Relaxed structures: VCr2Mn

Films of VCr2Mn with (100) faces were cut to different thicknesses. Each has the bulk's composition, and bare surfaces. Indices refer to the conventional cell of the ordered crystal (I4/mmm). On the tetragonal axes of the simpler crystal in which V and Cr aren't told apart, (100) is of the type {110}. The in-plane lattice was held at the bulk's, and all atoms relaxed.

The (100) surface of VCr2Mn (I4/mmm), 4.0 Å film, relaxed in PBEsol:
16
Lattice="11.3188 0 0 0 3.9959 0 0 0 14.998" pbc="T T F"
V 4.165 1.998 6.454
V 7.154 1.998 6.454
Cr 0 0 6.641
Cr 5.659 0 6.592
Mn 2.7 0 6.676
Mn 8.619 0 6.676
Cr 1.36 1.998 6.662
Cr 9.959 1.998 6.662
Cr 4.3 0 8.336
Cr 7.019 0 8.336
Mn 2.959 1.998 8.322
Mn 8.36 1.998 8.322
Cr 0 1.998 8.406
Cr 5.659 1.998 8.357
V 1.495 0 8.544
V 9.824 0 8.544

The (100) surface of VCr2Mn (I4/mmm), 6.0 Å film, spin-polarized, relaxed in PBEsol (doubtful):
24
Lattice="11.3188 0 0 0 3.9959 0 0 0 16.9959" pbc="T T F"
Cr 0 0 6.497
Cr 1.413 1.998 6.538
V 4.221 1.998 6.48
V 7.098 1.998 6.48
Cr 9.906 1.998 6.538
Mn 2.798 0 6.612
Cr 5.659 0 6.582
Mn 8.52 0 6.612
V 1.421 0 8.498
Cr 4.269 0 8.498
Cr 7.05 0 8.498
V 9.898 0 8.498
Cr 0 1.998 8.498
Mn 2.854 1.998 8.498
Cr 5.659 1.998 8.498
Mn 8.465 1.998 8.498
Mn 2.798 0 10.384
Cr 5.659 0 10.414
Mn 8.52 0 10.384
Cr 0 0 10.499
Cr 1.413 1.998 10.458
V 4.221 1.998 10.516
V 7.098 1.998 10.516
Cr 9.906 1.998 10.458

The (100) surface of VCr2Mn (I4/mmm), 8.0 Å film, relaxed in PBEsol:
32
Lattice="11.3188 0 0 0 3.9959 0 0 0 18.9939" pbc="T T F"
Cr 0 0 6.524
V 4.191 1.998 6.463
V 7.128 1.998 6.463
Cr 5.659 0 6.565
Cr 1.382 1.998 6.587
Cr 9.937 1.998 6.587
Mn 2.77 0 6.654
Mn 8.549 0 6.654
Cr 4.257 0 8.436
Cr 7.062 0 8.436
V 1.425 0 8.527
V 9.894 0 8.527
Cr 0 1.998 8.498
Mn 2.84 1.998 8.507
Cr 5.659 1.998 8.456
Mn 8.479 1.998 8.507
Cr 0 0 10.538
Mn 2.819 0 10.487
Cr 5.659 0 10.496
Mn 8.5 0 10.487
V 4.234 1.998 10.466
V 7.085 1.998 10.466
Cr 1.402 1.998 10.558
Cr 9.916 1.998 10.558
Mn 2.89 1.998 12.34
Mn 8.429 1.998 12.34
Cr 4.278 0 12.407
Cr 7.041 0 12.407
Cr 0 1.998 12.429
V 1.469 0 12.531
V 9.85 0 12.531
Cr 5.659 1.998 12.47

The (100) surface of VCr2Mn (I4/mmm), 10.0 Å film, relaxed in PBEsol:
40
Lattice="11.3188 0 0 0 3.9959 0 0 0 20.9919" pbc="T T F"
Cr 0 0 6.508
V 4.196 1.998 6.483
V 7.123 1.998 6.483
Cr 5.659 0 6.603
Cr 1.391 1.998 6.585
Cr 9.928 1.998 6.585
Mn 2.781 0 6.665
Mn 8.538 0 6.665
V 1.431 0 8.506
Cr 4.265 0 8.456
Cr 7.053 0 8.456
V 9.888 0 8.506
Cr 0 1.998 8.469
Mn 2.841 1.998 8.511
Cr 5.659 1.998 8.476
Mn 8.478 1.998 8.511
Cr 0 0 10.496
Mn 2.825 0 10.496
Cr 5.659 0 10.496
Mn 8.494 0 10.496
Cr 1.413 1.998 10.496
V 4.24 1.998 10.496
V 7.079 1.998 10.496
Cr 9.906 1.998 10.496
V 1.431 0 12.486
Cr 4.265 0 12.536
Cr 7.053 0 12.536
V 9.888 0 12.486
Cr 0 1.998 12.523
Mn 2.841 1.998 12.481
Cr 5.659 1.998 12.516
Mn 8.478 1.998 12.481
Mn 2.781 0 14.327
Mn 8.538 0 14.327
Cr 5.659 0 14.389
Cr 1.391 1.998 14.407
Cr 9.928 1.998 14.407
Cr 0 0 14.484
V 4.196 1.998 14.509
V 7.123 1.998 14.509
